Relaxed structures: HfWO4

A uniaxial stress strained HfWO4 along [100]. Positive strain is tensile. Indices refer to the conventional cell of the ordered crystal (P21). The atoms and the rest of the lattice relaxed, so that the only stress is the imposed one.

HfWO4 (P21), relaxed in r2SCAN (VASP):
{"group": "P2_1", "cell": {"a": 5.032, "b": 4.991, "c": 5.318, "beta": 102.18}, "sites": [["Hf", "2a", 0.2749, 0.453, 0.4503], ["O", "2a", 0.0472, 0.3168, 0.1014], ["O", "2a", 0.0672, 0.1824, 0.6162], ["O", "2a", 0.4333, 0.7496, 0.2326], ["O", "2a", 0.4381, 0.7472, 0.7353], ["W", "2a", 0.2888, 0.051, 0.9583]]}

HfWO4 (P21), +1.2% uniaxial strain along [100], relaxed in r2SCAN (VASP):
{"group": "P2_1", "cell": {"a": 5.09, "b": 4.977, "c": 5.303, "beta": 102.49}, "sites": [["Hf", "2a", 0.2741, 0.4527, 0.4495], ["O", "2a", 0.0472, 0.3175, 0.0999], ["O", "2a", 0.0661, 0.1827, 0.6157], ["O", "2a", 0.4362, 0.7486, 0.233], ["O", "2a", 0.4388, 0.7477, 0.7357], ["W", "2a", 0.2879, 0.0509, 0.9581]]}

HfWO4 (P21), +1.2% uniaxial strain along [100], relaxed in PBE (VASP):
{"group": "P2_1", "cell": {"a": 5.138, "b": 5.029, "c": 5.311, "beta": 102.56}, "sites": [["Hf", "2a", 0.2753, 0.4516, 0.449], ["O", "2a", 0.0488, 0.3223, 0.0949], ["O", "2a", 0.0664, 0.1792, 0.6131], ["O", "2a", 0.4379, 0.7488, 0.2329], ["O", "2a", 0.4382, 0.7474, 0.7384], ["W", "2a", 0.2852, 0.0507, 0.9577]]}

HfWO4 (P21), +2.4% uniaxial strain along [100], relaxed in r2SCAN (VASP):
{"group": "P2_1", "cell": {"a": 5.151, "b": 4.969, "c": 5.282, "beta": 102.79}, "sites": [["Hf", "2a", 0.2736, 0.4524, 0.4489], ["O", "2a", 0.0475, 0.3191, 0.0974], ["O", "2a", 0.0652, 0.1821, 0.6143], ["O", "2a", 0.4394, 0.7477, 0.2334], ["O", "2a", 0.4397, 0.748, 0.7366], ["W", "2a", 0.2863, 0.0506, 0.9579]]}

HfWO4 (P21), +2.4% uniaxial strain along [100], relaxed in PBE (VASP):
{"group": "P2_1", "cell": {"a": 5.199, "b": 5.019, "c": 5.292, "beta": 102.87}, "sites": [["Hf", "2a", 0.2748, 0.4515, 0.4485], ["O", "2a", 0.0488, 0.3234, 0.0927], ["O", "2a", 0.0656, 0.1785, 0.6117], ["O", "2a", 0.4395, 0.748, 0.7391], ["O", "2a", 0.4413, 0.7483, 0.2333], ["W", "2a", 0.2833, 0.0503, 0.9576]]}

HfWO4 (P21), +3.6% uniaxial strain along [100], relaxed in r2SCAN (VASP) (doubtful):
{"group": "P2_1", "cell": {"a": 5.212, "b": 4.961, "c": 5.261, "beta": 103.07}, "sites": [["Hf", "2a", 0.2731, 0.4524, 0.4484], ["O", "2a", 0.0479, 0.3207, 0.095], ["O", "2a", 0.0647, 0.1811, 0.6127], ["O", "2a", 0.441, 0.7483, 0.7372], ["O", "2a", 0.4426, 0.7472, 0.2336], ["W", "2a", 0.2847, 0.0503, 0.9577]]}

HfWO4 (P21), +3.6% uniaxial strain along [100], relaxed in PBE (VASP):
{"group": "P2_1", "cell": {"a": 5.261, "b": 5.011, "c": 5.27, "beta": 103.16}, "sites": [["Hf", "2a", 0.2746, 0.4517, 0.4482], ["O", "2a", 0.0486, 0.3243, 0.0903], ["O", "2a", 0.0651, 0.1774, 0.6102], ["O", "2a", 0.4414, 0.7487, 0.7398], ["O", "2a", 0.4448, 0.7483, 0.2337], ["W", "2a", 0.2807, 0.0497, 0.9576]]}

HfWO4 (P21), +3.6% uniaxial strain along [100], other dimensions held, relaxed in r2SCAN (VASP):
{"group": "P2_1", "cell": {"a": 5.213, "b": 4.987, "c": 5.331, "beta": 102.63}, "sites": [["Hf", "2a", 0.2718, 0.4535, 0.4477], ["O", "2a", 0.0482, 0.3188, 0.0992], ["O", "2a", 0.0665, 0.182, 0.6159], ["O", "2a", 0.4413, 0.748, 0.2331], ["O", "2a", 0.4433, 0.7474, 0.7364], ["W", "2a", 0.2857, 0.0503, 0.9576]]}

HfWO4 (P21), +3.6% uniaxial strain along [100], other dimensions held, relaxed in PBE (VASP):
{"group": "P2_1", "cell": {"a": 5.262, "b": 5.041, "c": 5.337, "beta": 102.65}, "sites": [["Hf", "2a", 0.2734, 0.4527, 0.4478], ["O", "2a", 0.0488, 0.3227, 0.0943], ["O", "2a", 0.0667, 0.1781, 0.6132], ["O", "2a", 0.4441, 0.7494, 0.2338], ["O", "2a", 0.4441, 0.7477, 0.7395], ["W", "2a", 0.2813, 0.0495, 0.9573]]}
